Relaxed structures: HfOS

In HfOS, one O atom in 8 was replaced by F or Cl. All runs used one cell of 24 atoms, in which the atoms and the lattice relaxed.

F substituting for O in HfOS (P213), 1 in 8, relaxed in PBEsol (Quantum ESPRESSO):
{"group": "R3", "cell": {"a": 8.031, "c": 19.49}, "sites": [["F", "3a", 0, 0, 0.9537], ["Hf", "3a", 0, 0, 0.1563], ["Hf", "3a", 0, 0, 0.6607], ["Hf", "9b", 0.0286, 0.5869, 0.6136], ["Hf", "9b", 0.0464, 0.5903, 0.1143], ["O", "3a", 0, 0, 0.453], ["O", "9b", 0.1047, 0.7033, 0.8481], ["O", "9b", 0.1089, 0.7126, 0.3496], ["S", "3a", 0, 0, 0.2915], ["S", "3a", 0, 0, 0.793], ["S", "9b", 0.0481, 0.444, 0.2373], ["S", "9b", 0.0549, 0.4471, 0.7343]]}

Cl substituting for O in HfOS (P213), 1 in 8, relaxed in PBEsol (Quantum ESPRESSO):
{"group": "R3", "cell": {"a": 8.174, "c": 19.556}, "sites": [["Cl", "3a", 0, 0, 0.4522], ["Hf", "3a", 0, 0, 0.1627], ["Hf", "3a", 0, 0, 0.6525], ["Hf", "9b", 0.0047, 0.5881, 0.1133], ["Hf", "9b", 0.0492, 0.5897, 0.616], ["O", "3a", 0, 0, 0.9515], ["O", "9b", 0.1086, 0.7025, 0.3459], ["O", "9b", 0.1168, 0.7185, 0.852], ["S", "3a", 0, 0, 0.2927], ["S", "3a", 0, 0, 0.7909], ["S", "9b", 0.0464, 0.4489, 0.2339], ["S", "9b", 0.0543, 0.4494, 0.7381]]}
